Tetragonal In2Ga2SbAs3 from first principles

This crystal was derived from InGaSb2 (Pmmn; itself made from GaSb by substitution) by replacing 75% of the Sb by As in an ordered pattern.

The geometry is from r2SCAN (500 eV cutoff) under symmetry constraints. Values from the hybrid HSE06, PBEsol and the machine-learned potential PET-OMAD-S follow a separate relaxation.

Computing times, on virtual CPUs of a shared Intel Xeon server
Method | k-points | One run
r2SCAN | 7×7×7 | 5.8 min on 1 CPU
PBEsol | 7×7×7 | 2.4 min on 1 CPU
r2SCAN+SOC | 7×7×7 | 3.8 min on 4 CPUs
HISS | 6×6×6 | 4.4 min on 8 CPUs
HSE06 | 6×6×6 | 4.5 min on 8 CPUs
PET-OMAD-S | n/a | under 1 s on 1 CPU
One run is the wall time to compute the 8-atom cell from scratch, at fixed geometry with those k-points, plus any analysis of its bands, orbitals and charges, which differs between methods.

HSE06 tends to make a metal's bands too wide and its moments too large, so a GGA is often nearer to measurement. The density of states is a broadened average over interpolated bands, and can be 20% or more from the value at the Fermi level itself. The k-mesh alone can make changes of about 3% in the density of states, so its trend here is hardly resolved.

Method | Formation energy (eV/atom) | Volume per atom (Å³) | Bulk modulus (GPa) | Density of states within 0.4 eV of E_F (states/eV per atom)
r2SCAN | −0.010 | 22.97 | n/a | 0.34
HSE06 | −0.008 | 22.57 | n/a | 0.29
PBEsol | −0.001 | 21.97 | 56 | 0.36
PET-OMAD-S | −0.005 | 22.00 | 53 | n/a

It has no band gap in r2SCAN. It has none in HISS or HSE06 either.

At 0 K, r2SCAN finds no imaginary vibration at the zone centre.

data_In2Ga2SbAs3
_symmetry_space_group_name_H-M 'P4mm'
_symmetry_Int_Tables_number 99
_cell_length_a 5.553
_cell_length_b 5.553
_cell_length_c 5.959
_cell_angle_alpha 90
_cell_angle_beta 90
_cell_angle_gamma 90
loop_
_atom_site_label
_atom_site_fract_x
_atom_site_fract_y
_atom_site_fract_z
Ga1 0 0.5 0.5082
In1 0 0.5 0.0005
As1 0 0 0.5383
Sb1 0.5 0.5 0.4314
As2 0 0 0.1343
As3 0.5 0.5 0.8786